Relaxed structures: BSb

One point defect at a time was put into a sheet of BSb: B vacancy; Sb vacancy. The perfect cell has 32 atoms. Its lattice was held, and the atoms relaxed.

A neutral B vacancy in a sheet of BSb, 32-atom cell, spin-polarized, relaxed in PBEsol (VASP):
31
Lattice="14.8519 -0.0107 0 -7.4167 12.8675 0 0 0 13" pbc="T T F"
Sb 3.714 1.987 6.5
Sb 0.016 2.135 6.5
Sb 7.413 2.13 6.5
Sb 11.14 2.128 6.5
B -1.838 3.208 6.5
B 1.907 3.192 6.5
B 5.524 3.189 6.5
B 9.269 3.2 6.5
Sb 1.869 5.341 6.5
Sb 5.565 5.339 6.5
Sb -1.846 5.364 6.5
Sb 9.28 5.356 6.5
B 0.009 6.434 6.5
B 3.718 6.425 6.5
B 7.426 6.428 6.5
B -3.708 6.452 6.5
Sb -3.707 8.595 6.5
Sb -0.004 8.59 6.5
Sb 3.719 8.572 6.5
Sb 7.442 8.585 6.5
B 1.861 9.647 6.5
B 5.579 9.644 6.5
B -5.567 9.703 6.5
B -1.845 9.701 6.5
Sb 1.846 11.79 6.5
Sb 5.596 11.787 6.5
Sb -5.427 11.871 6.5
Sb -1.982 11.869 6.5
B -7.373 12.837 6.5
B -0.034 12.832 6.5
B 3.722 12.855 6.5

A neutral Sb vacancy in a sheet of BSb, 32-atom cell, relaxed in PBEsol (VASP):
31
Lattice="14.8519 -0.0107 0 -7.4167 12.8675 0 0 0 13" pbc="T T F"
Sb -2.059 5.183 5.869
Sb 3.616 2.15 6.429
B -0.236 6.341 6.442
B 11.066 6.434 6.354
Sb -3.795 8.61 6.443
B 3.69 0.008 6.511
B 0.016 0.297 6.527
B 0.603 1.793 6.511
B 1.608 3.049 6.496
B 5.465 3.253 6.504
Sb 1.653 5.256 6.489
Sb 5.424 5.409 6.533
Sb 9.16 5.424 6.511
B 3.517 6.429 6.514
B 7.278 6.512 6.511
Sb 3.622 8.626 6.511
Sb 7.309 8.669 6.49
B -1.922 9.654 6.467
B 1.759 9.704 6.511
B 9.198 9.709 6.518
B 5.474 9.813 6.508
Sb -1.88 11.808 6.511
Sb 1.865 11.891 6.467
Sb 5.561 12.013 6.533
B 7.383 0.052 6.556
B 11.095 0.242 6.58
Sb 7.353 2.196 6.579
Sb -0.084 8.521 6.555
Sb -5.62 11.872 6.593
B 9.235 3.268 6.668
Sb 11.19 2.4 7.154
